Relaxed structures: Ti3VO8

Biaxial strain was applied to Ti3VO8 in the (001) plane. Positive strain is tensile. Indices refer to the conventional cell of the ordered crystal (Cm). On the tetragonal axes of the simpler crystal in which Ti and V aren't told apart, (001) is of the type {101}. The atoms and the rest of the lattice relaxed, so that the only stress is the imposed one.

Ti3VO8 (Cm), spin-polarized, relaxed in PBE:
{"group": "Cm", "cell": {"a": 10.412, "b": 3.818, "c": 7.52, "beta": 111.56}, "sites": [["O", "2a", 0.0413, 0, 0.7698], ["O", "2a", 0.0476, 0, 0.27], ["O", "2a", 0.2089, 0, 0.6084], ["O", "2a", 0.2116, 0, 0.098], ["O", "2a", 0.2937, 0.5, 0.3963], ["O", "2a", 0.2938, 0.5, 0.8926], ["O", "2a", 0.4516, 0, 0.9772], ["O", "2a", 0.4571, 0, 0.4753], ["Ti", "2a", 0.2509, 0, 0.3888], ["Ti", "2a", 0.4925, 0.5, 0.9879], ["Ti", "2a", 0.4984, 0.5, 0.4955], ["V", "2a", 0.2526, 0, 0.8902]]}

Ti3VO8 (Cm), -1% biaxial strain in the (001) plane, spin-polarized, relaxed in PBE:
{"group": "Cm", "cell": {"a": 10.308, "b": 3.779, "c": 7.646, "beta": 111.78}, "sites": [["O", "2a", 0.0417, 0, 0.2705], ["O", "2a", 0.0477, 0, 0.7748], ["O", "2a", 0.2068, 0, 0.1042], ["O", "2a", 0.2093, 0, 0.6038], ["O", "2a", 0.286, 0.5, 0.8933], ["O", "2a", 0.2943, 0.5, 0.3964], ["O", "2a", 0.4528, 0, 0.9753], ["O", "2a", 0.4605, 0, 0.4825], ["Ti", "2a", 0, 0, 0.0019], ["Ti", "2a", 0.004, 0, 0.4982], ["Ti", "2a", 0.2518, 0, 0.3759], ["V", "2a", 0.2451, 0, 0.8733]]}

Ti3VO8 (Cm), -0.5% biaxial strain in the (001) plane, spin-polarized, relaxed in PBE:
{"group": "Cm", "cell": {"a": 10.36, "b": 3.799, "c": 7.549, "beta": 111.46}, "sites": [["O", "2a", 0.0411, 0, 0.7702], ["O", "2a", 0.047, 0, 0.2703], ["O", "2a", 0.2093, 0, 0.608], ["O", "2a", 0.2114, 0, 0.0977], ["O", "2a", 0.2932, 0.5, 0.8914], ["O", "2a", 0.2933, 0.5, 0.3948], ["O", "2a", 0.4521, 0, 0.9783], ["O", "2a", 0.4579, 0, 0.4769], ["Ti", "2a", 0.2501, 0, 0.388], ["Ti", "2a", 0.4936, 0.5, 0.9886], ["Ti", "2a", 0.4994, 0.5, 0.4963], ["V", "2a", 0.2517, 0, 0.8895]]}

Ti3VO8 (Cm), +0.5% biaxial strain in the (001) plane, spin-polarized, relaxed in PBE:
{"group": "Cm", "cell": {"a": 10.464, "b": 3.837, "c": 7.491, "beta": 111.64}, "sites": [["O", "2a", 0.0415, 0, 0.7695], ["O", "2a", 0.0482, 0, 0.2697], ["O", "2a", 0.2086, 0, 0.6087], ["O", "2a", 0.2118, 0, 0.0982], ["O", "2a", 0.2943, 0.5, 0.3975], ["O", "2a", 0.2944, 0.5, 0.8936], ["O", "2a", 0.4511, 0, 0.9762], ["O", "2a", 0.4564, 0, 0.4741], ["Ti", "2a", 0.2517, 0, 0.3897], ["Ti", "2a", 0.4914, 0.5, 0.9871], ["Ti", "2a", 0.4973, 0.5, 0.4947], ["V", "2a", 0.2534, 0, 0.891]]}

Ti3VO8 (Cm), +1% biaxial strain in the (001) plane, spin-polarized, relaxed in PBE:
{"group": "Cm", "cell": {"a": 10.516, "b": 3.856, "c": 7.462, "beta": 111.68}, "sites": [["O", "2a", 0.0417, 0, 0.7693], ["O", "2a", 0.0486, 0, 0.2694], ["O", "2a", 0.2082, 0, 0.6089], ["O", "2a", 0.212, 0, 0.0985], ["O", "2a", 0.2948, 0.5, 0.3986], ["O", "2a", 0.295, 0.5, 0.8945], ["O", "2a", 0.4506, 0, 0.9752], ["O", "2a", 0.4556, 0, 0.4732], ["Ti", "2a", 0.2525, 0, 0.39], ["Ti", "2a", 0.4903, 0.5, 0.9868], ["Ti", "2a", 0.4964, 0.5, 0.4943], ["V", "2a", 0.2543, 0, 0.8913]]}

Ti3VO8 (Cm), +1% biaxial strain in the (001) plane, other dimensions held, spin-polarized, relaxed in PBE:
{"group": "Cm", "cell": {"a": 10.516, "b": 3.856, "c": 7.53, "beta": 111.76}, "sites": [["O", "2a", 0.0414, 0, 0.769], ["O", "2a", 0.0489, 0, 0.2695], ["O", "2a", 0.2083, 0, 0.6085], ["O", "2a", 0.2121, 0, 0.0974], ["O", "2a", 0.2947, 0.5, 0.3985], ["O", "2a", 0.2952, 0.5, 0.8943], ["O", "2a", 0.4508, 0, 0.9755], ["O", "2a", 0.4557, 0, 0.4733], ["Ti", "2a", 0.2512, 0, 0.3915], ["Ti", "2a", 0.4909, 0.5, 0.9858], ["Ti", "2a", 0.4967, 0.5, 0.4941], ["V", "2a", 0.2538, 0, 0.8925]]}
